Monoclinic Cu3TeSe from first principles

This crystal was built from Cu3Te2 (P4mm) by making a 2 + 2 superlattice of Te and Se (100) planes.

How was it computed?
The geometry is from PBEsol (VASP, 500 eV cutoff) under symmetry constraints. Values from the machine-learned potential PET-OMat-S follow a separate relaxation.

Computing times, on virtual CPUs of a shared server
Method | k-points | One run
PBEsol (VASP) | 8×5×4 | not given
r2SCAN (GPAW) | 8×5×4 | 2.5 min on 8 CPUs
PET-OMat-S | n/a | under 1 s on 1 CPU
One run is the wall time to compute the 10-atom cell from scratch, at fixed geometry with those k-points, plus any analysis of its bands, orbitals and charges, which differs between methods.

The density of states is a broadened average over interpolated bands, and can be 20% or more from the value at the Fermi level itself.

Where are the atoms?
The crystal is monoclinic, Pm (No. 6), with a = 5.802 Å, b = 3.892 Å, c = 7.762 Å, β = 90.4°. Its sites are Cu 1a (0.994, 0, 0.241), 1a (0.984, 0, 0.758), 1b (0.979, 1/2, 0.000), 1b (0.995, 1/2, 0.495), 1a (0.303, 0, 0.009), 1a (0.269, 0, 0.500); Se 1a (0.725, 0, 0.001), 1b (0.274, 1/2, 0.245); Te 1a (0.711, 0, 0.494), 1b (0.305, 1/2, 0.756).

What is known of its stability?
At 0 K, PET-OMat-S finds a vibration that is very soft or unstable.

What does the calculation predict?
Formation energy (eV/atom): PBEsol gives −0.066, PET-OMat-S gives −0.066
Volume per atom (Å³): PBEsol gives 17.53, PET-OMat-S gives 18.42
Bulk modulus (GPa): PET-OMat-S gives 67
Density of states within 0.4 eV of E_F (states/eV per atom): PBEsol gives 0.41

It has no band gap in PBEsol, and the states at the Fermi level are mainly Cu d and Te p.